Relaxed structures: LiNbO3

One point defect at a time was put into LiNbO3: Nb vacancy; Li interstitial. The perfect cell has 40 atoms. Its lattice was held, and the atoms relaxed.

A neutral Nb vacancy in LiNbO3 (R3c), 40-atom cell, spin-polarized, relaxed in PBE (Quantum ESPRESSO):
{"group": "R3", "cell": {"a": 10.366, "c": 13.998}, "sites": [["Li", "3a", 0, 0, 0.4597], ["Li", "3a", 0, 0, 0.911], ["Li", "9b", 0.013, 0.501, 0.9612], ["Li", "9b", 0.0148, 0.5045, 0.4557], ["Nb", "3a", 0, 0, 0.2366], ["Nb", "9b", 0.1562, 0.3334, 0.5718], ["Nb", "9b", 0.1654, 0.8304, 0.073], ["O", "9b", 0.003, 0.6871, 0.5022], ["O", "9b", 0.0147, 0.7904, 0.6794], ["O", "9b", 0.0217, 0.3489, 0.6803], ["O", "9b", 0.0291, 0.1749, 0.1762], ["O", "9b", 0.1461, 0.6676, 0.6719], ["O", "9b", 0.1593, 0.4795, 0.1805], ["O", "9b", 0.1603, 0.1363, 0.3409], ["O", "9b", 0.1703, 0.0123, 0.8486]]}

A neutral Li interstitial in LiNbO3 (R3c), 40-atom cell, relaxed in PBE (Quantum ESPRESSO):
{"group": "R3", "cell": {"a": 10.366, "c": 13.998}, "sites": [["Li", "3a", 0, 0, 0.0804], ["Li", "3a", 0, 0, 0.4742], ["Li", "3a", 0, 0, 0.9263], ["Li", "9b", 0.1661, 0.3341, 0.794], ["Li", "9b", 0.1667, 0.3341, 0.2928], ["Nb", "3a", 0, 0, 0.2632], ["Nb", "3a", 0, 0, 0.7326], ["Nb", "9b", 0.008, 0.5082, 0.7459], ["Nb", "9b", 0.1686, 0.8298, 0.5732], ["O", "9b", 0.0213, 0.3537, 0.1743], ["O", "9b", 0.0224, 0.1717, 0.6721], ["O", "9b", 0.0224, 0.6705, 0.6745], ["O", "9b", 0.0257, 0.8598, 0.1723], ["O", "9b", 0.1452, 0.6714, 0.176], ["O", "9b", 0.1573, 0.4851, 0.6748], ["O", "9b", 0.1602, 0.1431, 0.8383], ["O", "9b", 0.1663, 0.02, 0.3426]]}
